Relaxed structures: NbW2Mo4

Films of NbW2Mo4 were cut with (100) or (110) faces. Each has the bulk's composition, and bare surfaces. The in-plane lattice was held at the bulk's, and all atoms relaxed.

The (110) surface of NbW2Mo4 (I4mm), 11.1 Å film, relaxed in r2SCAN:
35
Lattice="11.3669 0.002 0 -0.886 4.3978 0 0 0 21.9174" pbc="T T F"
Nb 7.794 1.57 6.413
Mo 8.987 4.099 6.545
Mo 1.599 0.322 6.58
Mo 4.669 0.941 6.557
Mo -0.43 2.201 6.597
W 2.658 2.824 6.617
W 5.709 3.438 6.562
Mo 0.005 0.001 8.711
W 3.103 0.625 8.725
W 6.2 1.249 8.701
Mo 9.407 1.895 8.699
Mo 1.128 2.515 8.727
Mo 4.234 3.141 8.719
Nb 7.376 3.774 8.679
Mo 1.572 0.317 10.959
Mo 4.677 0.942 10.959
Nb 7.818 1.575 10.959
Mo -0.444 2.199 10.959
W 2.655 2.823 10.959
W 5.756 3.448 10.959
Mo 8.972 4.096 10.959
Mo 0.005 0.001 13.207
W 3.103 0.625 13.193
W 6.2 1.249 13.217
Mo 9.407 1.895 13.218
Mo 1.128 2.515 13.19
Mo 4.234 3.141 13.198
Nb 7.376 3.774 13.238
Mo 1.599 0.322 15.337
Mo -0.43 2.201 15.321
W 2.658 2.824 15.3
Mo 4.669 0.941 15.36
W 5.709 3.438 15.356
Mo 8.987 4.099 15.373
Nb 7.794 1.57 15.504

The (110) surface of NbW2Mo4 (I4mm), 11.1 Å film, relaxed in PBEsol:
35
Lattice="11.2876 0 0 -0.8806 4.3709 0 0 0 21.9174" pbc="T T F"
Nb 7.744 1.56 6.445
Mo 1.581 0.319 6.605
Mo 4.637 0.934 6.582
Mo -0.428 2.188 6.627
W 2.639 2.806 6.638
W 5.673 3.417 6.584
Mo 8.919 4.071 6.575
Mo 0.005 0.001 8.727
W 3.081 0.621 8.739
W 6.163 1.242 8.714
Mo 9.335 1.881 8.715
Mo 1.118 2.499 8.742
Mo 4.205 3.121 8.733
Nb 7.326 3.75 8.694
Mo 1.558 0.314 10.959
Mo 4.646 0.936 10.959
Nb 7.766 1.565 10.959
Mo 10.846 2.185 10.959
W 2.637 2.805 10.959
W 5.722 3.427 10.959
Mo 8.903 4.068 10.959
Mo 0.005 0.001 13.19
W 3.081 0.621 13.179
W 6.163 1.242 13.203
Mo 9.335 1.881 13.202
Mo 1.118 2.499 13.175
Mo 4.205 3.121 13.184
Nb 7.326 3.75 13.223
Mo 1.581 0.319 15.313
Mo 4.637 0.934 15.336
Mo -0.428 2.188 15.29
W 2.639 2.806 15.28
W 5.673 3.417 15.333
Mo 8.919 4.071 15.342
Nb 7.744 1.56 15.473
